Trigonal PbZn7S7Se from first principles

PbZn7S7Se was built from CdZn7S7Se (P3m1; itself made from ZnS by substitution) by replacing Cd by Pb.

r2SCAN: meta-GGA DFT (VASP), gave the structure
HSE06: hybrid DFT (VASP), at the r2SCAN geometry
PBEsol: plane-wave DFT (VASP), relaxed for itself

Computing times, on virtual CPUs of a shared Intel Xeon server
Method | k-points | One run
r2SCAN (VASP) | 7×7×1 | 6.1 min on 4 CPUs
PBEsol (VASP) | 7×7×1 | 3.2 min on 1 CPU
SCAN (VASP) | 7×7×1 | 37 min on 2 CPUs
mTASK (VASP) | 7×7×1 | 32 min on 2 CPUs
B3PW91 (VASP) | 4×4×1 | 5.8 min on 12 CPUs
HSE06 (VASP) | 4×4×1 | 7.1 min on 12 CPUs
One run is the wall time to compute the 16-atom cell from scratch, at fixed geometry with those k-points, plus any analysis of its bands, orbitals and charges, which differs between methods.

A machine-learned potential finds that this structure, once disturbed, distorts and gains at least 15 meV per atom. Spin-orbit coupling is left out of the properties listed below, though the crystal holds Pb. The formation energy's elemental references include the S8 molecule. Optical values are for the mean permittivity over polarisations, from direct transitions, broadened by 0.1 eV or more, and lack excitons, local fields and phonons. They have a k-mesh of their own (10×10×2), which can leave them a few per cent off. For HSE06 they come from the transitions of r2SCAN, all moved by the difference between the direct gaps, which can jump by a few tenths of an eV where that gap changes its k-point or its bands. The onset of absorption is not the band gap. In tests on known crystals, it was typically 23% too low in PBEsol and 8% too low in r2SCAN, but 9% too high with the hybrid HSE06.

Trigonal, P3m1 (No. 156), with a = 3.846 Å, c = 26.557 Å
S 1a (0, 0, 0.5802), 1c (2/3, 1/3, 0.9971), 1b (1/3, 2/3, 0.2305), 1c (2/3, 1/3, 0.3473), 1b (1/3, 2/3, 0.4637), 1c (2/3, 1/3, 0.6967), 1a (0, 0, 0.1143)
Zn 1b (1/3, 2/3, 0.7235), 1b (1/3, 2/3, 0.1413), 1a (0, 0, 0.0254), 1c (2/3, 1/3, 0.2579), 1b (1/3, 2/3, 0.3745), 1a (0, 0, 0.4910), 1c (2/3, 1/3, 0.6076)
Se 1b (1/3, 2/3, 0.8168)
Pb 1c (2/3, 1/3, 0.8822)

Band gap (eV): r2SCAN gives 0.60, HSE06 gives 1.15, PBEsol gives 0.37
Formation energy (eV/atom): r2SCAN gives −0.873, PBEsol gives −0.710
Volume per atom (Å³): r2SCAN gives 21.27, PBEsol gives 20.87
Onset of strong absorption (10 per μm), in eV: r2SCAN gives 2.68, HSE06 gives 3.06, PBEsol gives 2.25

In r2SCAN the gap is indirect; the valence edge is mainly S p and Zn d. The hybrid B3PW91 in the program VASP disagrees on the band gap, giving 1.56 eV.

At 0 K, the machine-learned potential PET-MAD-S 1.6 finds a vibration that is very soft or unstable.